Tetragonal Cs2SI4 from first principles

This crystal was modelled from Cs2TeI4 (I4/mmm) by replacing Te by S.

How was it computed?
The geometry is from HSE06 (our DFT code, 420 eV cutoff) under symmetry constraints. Values from r2SCAN (our DFT code) and the machine-learned potential PET-MAD-S 1.6 follow a separate relaxation.

Computing times, on virtual CPUs of a shared AMD EPYC server
Method | k-points | One run
HSE06 (our DFT code) | 4×4×4 | 49 s on 4 CPUs
HSE06 (VASP) | 2×2×2 | not given
r2SCAN (our DFT code) | 4×4×4 | 50 s on 1 CPU
r2SCAN+D4 (our DFT code) | 4×4×4 | 24 s on 1 CPU
SCAN+rVV10 (VASP) | 4×4×4 | not given
HISS (our DFT code) | 2×2×2 | 60 s on 1 CPU
PET-MAD-S 1.6 | n/a | under 1 s on 1 CPU
One run is the wall time to compute the 7-atom cell from scratch, at fixed geometry with those k-points, plus any analysis of its bands, orbitals and charges, which differs between methods. Semilocal runs correct the energies, forces and stresses of HSE06 (VASP) and HISS (our DFT code) for a coarse k-mesh, and a single run's time leaves them out.

Spin-orbit coupling is left out of the properties listed below, though the crystal holds I. The formation energy's elemental references include the I2 molecule and the S8 molecule.

Where are the atoms?
The crystal is tetragonal (I4/mmm). Its primitive cell in extended XYZ format, in Å:
7
Lattice="-4.2257 4.2257 5.227 4.2257 -4.2257 5.227 4.2257 4.2257 -5.227" pbc="T T T"
S 0 0 0
I 1.914 1.914 0
I 2.311 2.311 5.227
I 2.311 -2.311 5.227
I -2.311 2.311 5.227
Cs 0 4.226 2.614
Cs 4.226 0 2.614

Cs has 8 I at 3.98 Å; S has 4 I at 2.71 Å.

What is known of its stability?
At 0 K, HSE06 finds no imaginary vibration at the zone centre, though PET-MAD-S 1.6 finds a vibration that is very soft or unstable.

What does the calculation predict?
Property | Method and value
Band gap (eV) | HSE06 gives 2.61, r2SCAN gives 1.79
Formation energy (eV/atom) | HSE06 gives −0.949, r2SCAN gives −1.076, PET-MAD-S 1.6 gives −1.076
Volume per atom (Å³) | HSE06 gives 53.34, r2SCAN gives 52.13, PET-MAD-S 1.6 gives 51.51
Harmonic-mean electron mass (m_e) | r2SCAN gives 0.629

In HSE06 the gap is indirect; the valence edge is mainly I p and S p.